Tetragonal Mn3SnAs from first principles

Mn3SnAs was built from Mn3PtN (Pm-3m) by replacing N by As, then replacing Pt by Sn.

How was it computed?
The geometry is from PBEsol (our DFT code, 420 eV cutoff) under symmetry constraints. Values from the hybrid HSE06 (our DFT code) follow a separate relaxation.

Computing times, on virtual CPUs of a shared AMD EPYC server
Method | k-points | One run
PBEsol (our DFT code) | 8×8×3 | 67 s on 1 CPU
r2SCAN (our DFT code) | 8×8×3 | 61 s on 1 CPU
HISS (our DFT code) | 8×8×3 | 61 s on 16 CPUs
HSE06 (our DFT code) | 8×8×3 | 52 s on 16 CPUs
HSE06 (VASP) | 8×8×4 | not given
PBEsol+DMFT (w2dynamics) | 10×10×8 | not given
One run is the wall time to compute the 10-atom cell from scratch, at fixed geometry with those k-points, plus any analysis of its bands, orbitals and charges, which differs between methods. HSE06 (VASP) takes its exact exchange from every second k-point along each axis. DMFT's k-points and times are for primitive cells, which can have fewer atoms, and one run covers its bands and all the iterations of its loop.

A machine-learned potential finds that this structure, once disturbed, distorts and gains at least 221 meV per atom. The formation energy's elemental references include antiferromagnetic fcc Mn. HSE06 tends to make a metal's bands too wide and its moments too large, so a GGA is often nearer to measurement. The density of states is a broadened average over interpolated bands, and can be 20% or more from the value at the Fermi level itself. Bulk Mn3SnAs was computed with one antiparallel order, which can lower its symmetry. At its relaxed geometry under PBEsol, the parallel order ends about 195 meV per magnetic atom higher, and no other order was tried.

What does the calculation predict?
Formation energy (eV/atom): PBEsol gives 0.272, HSE06 gives −0.096
Volume per atom (Å³): PBEsol gives 18.53, HSE06 gives 22.62
Density of states within 0.4 eV of E_F (states/eV per atom): PBEsol gives 0.70, HSE06 gives 0.34

It has no band gap in PBEsol, and the states at the Fermi level are mainly Mn d. It has none in HISS or HSE06 either. LDA in the program VASP disagrees on the density of states within 0.4 eV of E_F, giving 1.15 states/eV per atom. LDA+SOC in the program VASP disagrees on the density of states within 0.4 eV of E_F, giving 0.97 states/eV per atom. r2SCAN-L in the program VASP has no result, as it failed a test of convergence. Dynamical mean-field theory (PBEsol+DMFT in w2dynamics; U = 6 eV and J = 0.76 eV on Mn d; a static U of 2 eV on As p) describes the paramagnet at 600 K. Such results depend on U and J, and some true Mott insulators stay metals. The paramagnet is a bad metal, in which d electrons of Mn scatter too strongly to form quasiparticles, so it has no mass enhancement. It has unscreened d moments of up to 3.3 μB.

What is known of its stability?
At 0 K, PBEsol finds it unstable against strain, though r2SCAN in our DFT code finds no imaginary vibration at the zone centre. In PBEsol it is unstable against its elements.

Where are the atoms?
The crystal is tetragonal (P-4m2). Its 10-atom cell in POSCAR format:
Mn3SnAs
1.0
4.2077 0 0
0 4.2077 0
0 0 10.4682
As Mn Sn
2 6 2
Direct
0.5 0.5 0.25
0.5 0.5 0.75
0 0.5 0.3494
0.5 0 0.1506
0.5 0.5 0
0 0.5 0.8494
0.5 0 0.6506
0.5 0.5 0.5
0 0 0
0 0 0.5